Crystal record: BaMg5Ga2 (Immm)

The starting structure is a calculated one from the Open Quantum Materials Database.

Structure relaxed by PBEsol in the program VASP. Relaxed separately: the machine-learned potential SevenNet-0.

Computing times, on virtual CPUs of a shared Intel Xeon server
Method | k-points | One run
PBEsol (VASP) | 9×9×9 | 52 s on 16 CPUs
r2SCAN (VASP) | 9×9×9 | 5.4 min on 4 CPUs
MGGAC (VASP) | 9×9×9 | 4.3 min on 4 CPUs
rMS-RPBEl (VASP) | 9×9×9 | 5.5 min on 4 CPUs
SevenNet-0 | n/a | under 1 s on 1 CPU
One run is the wall time to compute the 8-atom cell from scratch, at fixed geometry with those k-points, plus any analysis of its bands, orbitals and charges, which differs between methods.

The density of states is a broadened average over interpolated bands, and can be 20% or more from the value at the Fermi level itself.

The crystal is orthorhombic (Immm). Its primitive cell in fractional coordinates:
a, b, c = 7.103, 7.103, 7.103 Å; α, β, γ = 143.27°, 110.02°, 81.74°
Mg 0.5 0 0.5
Mg 0.5272 0.3437 0.1834
Mg 0.4728 0.6563 0.8166
Mg 0.1603 0.3437 0.8166
Mg 0.8397 0.6563 0.1834
Ga 0.2466 0.7466 0.5
Ga 0.7534 0.2534 0.5
Ba 0 0 0

At 0 K, SevenNet-0 finds no imaginary vibration in a supercell of 64 atoms.

Formation energy (eV/atom): PBEsol gives −0.238, SevenNet-0 gives −0.215
Volume per atom (Å³): PBEsol gives 24.49, SevenNet-0 gives 25.56
Bulk modulus (GPa): SevenNet-0 gives 32
Density of states at E_F (states/eV per atom): PBEsol gives 0.41

It has no band gap in PBEsol, and the states at the Fermi level are mainly Ga p and Mg p.